Crystal record: NbSn2PtTe2Se6 (P-1)

NbSn2PtTe2Se6 was built from NbSn2PtS8 (P2/m; itself made from SnS2 by substitution) by replacing S by Te, then replacing 75% of the Te by Se in an ordered pattern.

VASP relaxed the cell in r2SCAN+D3(BJ), with PBE PAW potentials (Se, Nb_sv, Sn_d, Te, Pt), a 450 eV cutoff, Gaussian smearing of 0.1 eV. A copy was also relaxed with rev-vdW-DF2 (VASP).

Computing times, on virtual CPUs of a shared AMD EPYC server
Method | k-points | One run
r2SCAN+D3(BJ) (VASP) | 5×4×4 | 3.9 min on 8 CPUs
rev-vdW-DF2 (VASP) | 5×4×4 | 2.9 min on 8 CPUs
SCAN (VASP) | 5×4×4 | 12 min on 2 CPUs
One run is the wall time to compute the 12-atom cell from scratch, at fixed geometry with those k-points, plus any analysis of its bands, orbitals and charges, which differs between methods.

A machine-learned potential finds that this structure, once disturbed, distorts and gains at least 12 meV per atom. The density of states is a broadened average over interpolated bands, and can be 20% or more from the value at the Fermi level itself.

The crystal is triclinic (P-1). Its primitive cell in POSCAR format:
NbSn2PtTe2Se6
1.0
6.1963 0.0865 -0.0107
0.1303 7.6037 -0.0194
-0.0045 -0.0191 6.7147
Se Te Nb Sn Pt
6 2 1 2 1
Direct
0.7657 0.0032 0.6947
0.2304 0.2381 0.8498
0.7546 0.5115 0.6821
0.2454 0.4885 0.3179
0.7696 0.7619 0.1502
0.2343 0.9968 0.3053
0.2772 0.7506 0.8444
0.7228 0.2494 0.1556
0 0.5 0
0.9973 0.2469 0.5061
0.0027 0.7531 0.4939
0 0 0

Property | r2SCAN+D3(BJ) | rev-vdW-DF2
Formation energy (eV/atom) | −0.433 | −0.353
Volume per atom (Å³) | 26.36 | 25.87
Density of states within 0.4 eV of E_F (states/eV per atom) | 0.36 | 0.50

It has no band gap in r2SCAN+D3(BJ), and the states at the Fermi level are mainly Nb d and Se p. SCAN+rVV10 in the program VASP has no result, as its relaxation didn't settle in 14 steps.